Crystal record: MgCu3O4 (Amm2)

This crystal was derived from MgSn3O4 (Amm2; itself made from SnO by substitution) by replacing Sn by Cu.

How was it computed?
We optimised the atoms and lattice with plane-wave rev-vdW-DF2 in VASP, keeping the symmetry. We then ran LDA+U (GPAW; U = 5.0 eV on Cu 3d) on the result.

Computing times, on virtual CPUs of a shared server
Method | k-points | One run
rev-vdW-DF2 (VASP) | 10×7×7 | not given
LDA+U (GPAW) | 10×7×7 | 11 min on 8 CPUs
One run is the wall time to compute the 8-atom cell from scratch, at fixed geometry with those k-points, plus any analysis of its bands, orbitals and charges, which differs between methods.

An atom moved by 1.7 Å as the cell relaxed, so its bonds may not be those that it was built with. The density of states is a broadened average over interpolated bands, and can be 20% or more from the value at the Fermi level itself. rev-vdW-DF2 often misses the gap of magnetic compounds like this one. The spins were started parallel, and another order may lie lower.

Where are the atoms?
data_MgCu3O4
_symmetry_space_group_name_H-M 'Amm2'
_symmetry_Int_Tables_number 38
_cell_length_a 3.218
_cell_length_b 6.387
_cell_length_c 9.004
_cell_angle_alpha 90
_cell_angle_beta 90
_cell_angle_gamma 90
loop_
_atom_site_label
_atom_site_fract_x
_atom_site_fract_y
_atom_site_fract_z
O1 0.5 0.2509 0.3133
O2 0 0 0.0645
O3 0 0 0.5622
Mg1 0.5 0 0.683
Cu1 0.5 0 0.1896
Cu2 0 0.2539 0.4371

What does the calculation predict?
Formation energy (eV/atom): rev-vdW-DF2 gives −1.104
Spin moment per atom (μB): rev-vdW-DF2 gives 0.11, LDA+U gives 0.37
Volume per atom (Å³): rev-vdW-DF2 gives 11.57
Density of states at E_F (states/eV per atom): rev-vdW-DF2 gives 0.95, LDA+U gives 0.34

It has no band gap in rev-vdW-DF2, and the states at the Fermi level are mainly Cu d and O p.